Relaxed structures: HfIr3

One point defect at a time was put into HfIr3: Hf vacancy; Ir vacancy; O interstitial. The perfect cell has 32 atoms. Its lattice was held, and the atoms relaxed.

A neutral Hf vacancy in HfIr3 (Pm-3m), 32-atom cell, relaxed in r2SCAN (VASP):
{"group": "Pm-3m", "cell": {"a": 7.885}, "sites": [["Hf", "1b", 0.5, 0.5, 0.5], ["Hf", "3c", 0, 0.5, 0.5], ["Hf", "3d", 0, 0, 0.5], ["Ir", "12i", 0, 0.2429, 0.2429], ["Ir", "12j", 0.2505, 0.2505, 0.5]]}

A neutral Hf vacancy in HfIr3 (Pm-3m), 32-atom cell, relaxed in PBEsol (VASP):
{"group": "Pm-3m", "cell": {"a": 7.842}, "sites": [["Hf", "1b", 0.5, 0.5, 0.5], ["Hf", "3c", 0, 0.5, 0.5], ["Hf", "3d", 0, 0, 0.5], ["Ir", "12i", 0, 0.2429, 0.2429], ["Ir", "12j", 0.2503, 0.2503, 0.5]]}

A neutral Ir vacancy in HfIr3 (Pm-3m), 32-atom cell, relaxed in r2SCAN (VASP):
{"group": "P4/mmm", "cell": {"a": 7.885, "c": 7.885}, "sites": [["Hf", "4j", 0.2456, 0.2456, 0], ["Hf", "4k", 0.2517, 0.2517, 0.5], ["Ir", "1b", 0, 0, 0.5], ["Ir", "1c", 0.5, 0.5, 0], ["Ir", "1d", 0.5, 0.5, 0.5], ["Ir", "2e", 0, 0.5, 0.5], ["Ir", "2f", 0, 0.5, 0], ["Ir", "8s", 0, 0.248, 0.253], ["Ir", "8t", 0.2511, 0.5, 0.2478]]}

A neutral Ir vacancy in HfIr3 (Pm-3m), 32-atom cell, relaxed in PBEsol (VASP):
{"group": "P4/mmm", "cell": {"a": 7.842, "c": 7.842}, "sites": [["Hf", "4j", 0.2449, 0.2449, 0], ["Hf", "4k", 0.2517, 0.2517, 0.5], ["Ir", "1b", 0, 0, 0.5], ["Ir", "1c", 0.5, 0.5, 0], ["Ir", "1d", 0.5, 0.5, 0.5], ["Ir", "2e", 0, 0.5, 0.5], ["Ir", "2f", 0, 0.5, 0], ["Ir", "8s", 0, 0.2482, 0.2534], ["Ir", "8t", 0.2509, 0.5, 0.2475]]}

A neutral O interstitial in HfIr3 (Pm-3m), 32-atom cell, relaxed in r2SCAN (VASP):
{"group": "P4/mmm", "cell": {"a": 7.885, "c": 7.885}, "sites": [["Hf", "2g", 0, 0, 0.2684], ["Hf", "2h", 0.5, 0.5, 0.2486], ["Hf", "4i", 0, 0.5, 0.2553], ["Ir", "4l", 0, 0.2659, 0], ["Ir", "4m", 0, 0.252, 0.5], ["Ir", "4n", 0.2474, 0.5, 0], ["Ir", "4o", 0.2512, 0.5, 0.5], ["Ir", "8r", 0.2513, 0.2513, 0.2506], ["O", "1a", 0, 0, 0]]}

A neutral O interstitial in HfIr3 (Pm-3m), 32-atom cell, relaxed in PBEsol (VASP):
{"group": "P4/mmm", "cell": {"a": 7.842, "c": 7.842}, "sites": [["Hf", "2g", 0, 0, 0.2681], ["Hf", "2h", 0.5, 0.5, 0.2489], ["Hf", "4i", 0, 0.5, 0.2552], ["Ir", "4l", 0, 0.2657, 0], ["Ir", "4m", 0, 0.2521, 0.5], ["Ir", "4n", 0.2476, 0.5, 0], ["Ir", "4o", 0.2511, 0.5, 0.5], ["Ir", "8r", 0.2513, 0.2513, 0.2506], ["O", "1a", 0, 0, 0]]}
